Orthorhombic NbSi3CGe3 from first principles

This crystal was modelled from SnSi3CGe3 (Pmm2; itself made from SiGe by substitution) by replacing Sn by Nb.

How was it computed?
Our DFT code relaxed the cell in r2SCAN, with our DFT code's soft PAW datasets, plane waves to 500 eV, Gaussian smearing of 0.1 eV. A copy was also relaxed with the hybrid HSE06 (our DFT code) and PBEsol (our DFT code).

Computing times, on virtual CPUs of a shared AMD EPYC server
Method | k-points | One run
r2SCAN (our DFT code) | 10×5×7 | 89 s on 1 CPU
PBEsol (our DFT code) | 10×5×7 | 66 s on 1 CPU
HLE17 (VASP) | 10×5×7 | not given
SCAN (VASP) | 10×5×7 | not given
HSE06 (our DFT code) | 10×5×7 | 95 s on 6 CPUs
One run is the wall time to compute the 8-atom cell from scratch, at fixed geometry with those k-points, plus any analysis of its bands, orbitals and charges, which differs between methods.

The formation energy's elemental references include diamond-cubic C. HSE06 tends to make a metal's bands too wide and its moments too large, so a GGA is often nearer to measurement. The density of states is a broadened average over interpolated bands, and can be 20% or more from the value at the Fermi level itself.

Where are the atoms?
The crystal is orthorhombic (Pmm2). Its primitive cell in extended XYZ format, in Å:
8
Lattice="3.8094 0 0 0 7.2946 0 0 0 5.4544" pbc="T T T"
C 1.905 3.647 1.541
Si 0 0 5.284
Si 1.905 5.262 2.554
Si 1.905 2.032 2.554
Ge 1.905 0 1.249
Ge 0 5.25 4.018
Ge 0 2.045 4.018
Nb 0 3.647 0.599

What is known of its stability?
At 0 K, r2SCAN finds no imaginary vibration at the zone centre, though PBEsol finds it unstable, with imaginary vibration at the zone centre (down to 76i cm⁻¹). In r2SCAN it is unstable against its elements.

What does the calculation predict?
Property | Method and value
Formation energy (eV/atom) | r2SCAN gives 0.230, HSE06 gives 0.275, PBEsol gives 0.256
Volume per atom (Å³) | r2SCAN gives 18.95, HSE06 gives 18.90, PBEsol gives 18.73
Density of states at E_F (states/eV per atom) | r2SCAN gives 0.41, HSE06 gives 0.31, PBEsol gives 0.48
Highest phonon at Γ (cm⁻¹) | r2SCAN gives 642, HSE06 gives 652, PBEsol gives 656

It has no band gap in r2SCAN, and the states at the Fermi level are mainly Nb d. It has none in HSE06 either. The tight-binding model GFN1-xTB disagrees on the density of states at E_F, giving 1.08 states/eV per atom.